Relaxed structures: RuCoGeSi

Films of RuCoGeSi with (001) faces were cut to different thicknesses. Each has the bulk's composition, and bare surfaces. Indices refer to the conventional cell of the ordered crystal (P21). The in-plane lattice was held at the bulk's, and all atoms relaxed.

The (001) surface of RuCoGeSi (P21), 4.7 Å film, spin-polarized, relaxed in PBEsol (VASP):
8
Lattice="4.6131 0 0 0 4.6307 0 0 0 16.8158" pbc="T T F"
Ge 1.666 0.989 6.553
Co 3.931 1.545 6.968
Si 0.668 3.179 7.736
Ru 2.962 3.865 7.815
Ru 0.655 0.706 9.001
Si 2.974 1.392 9.08
Co 1.625 3.026 9.848
Ge 3.972 3.583 10.263

The (001) surface of RuCoGeSi (P21), 9.4 Å film, spin-polarized, relaxed in PBEsol (VASP):
16
Lattice="4.6131 0 0 0 4.6307 0 0 0 21.5097" pbc="T T F"
Ge 1.65 0.9 6.485
Co 3.966 1.574 6.849
Si 0.723 3.059 7.923
Ru 2.961 3.884 7.872
Si 2.988 1.536 8.884
Ru 0.642 0.64 9.004
Co 1.65 2.91 10.201
Ge 3.874 3.753 10.269
Ge 1.568 0.789 11.241
Co 3.957 1.632 11.309
Ru 2.949 3.902 12.505
Si 0.681 3.006 12.626
Ru 0.654 0.658 13.638
Si 3.029 1.483 13.587
Co 1.659 2.968 14.661
Ge 3.956 3.642 15.024

The (001) surface of RuCoGeSi (P21), 14.1 Å film, spin-polarized, relaxed in PBEsol (VASP):
24
Lattice="4.6131 0 0 0 4.6307 0 0 0 26.2036" pbc="T T F"
Ge 1.654 0.886 6.485
Co 3.973 1.574 6.845
Si 0.725 3.056 7.922
Ru 2.962 3.882 7.877
Si 2.988 1.538 8.874
Ru 0.638 0.635 8.999
Co 1.666 2.904 10.2
Ge 3.884 3.755 10.292
Ge 1.573 0.77 11.217
Co 3.976 1.642 11.31
Ru 2.927 3.886 12.546
Si 0.712 2.973 12.707
Si 3.018 1.539 13.496
Ru 0.62 0.627 13.658
Co 1.67 2.871 14.894
Ge 3.88 3.743 14.987
Ge 1.578 0.758 15.912
Co 3.972 1.608 16.004
Ru 2.944 3.877 17.205
Si 0.682 2.975 17.33
Ru 0.656 0.63 18.327
Si 3.032 1.456 18.282
Co 1.666 2.939 19.359
Ge 3.96 3.627 19.718
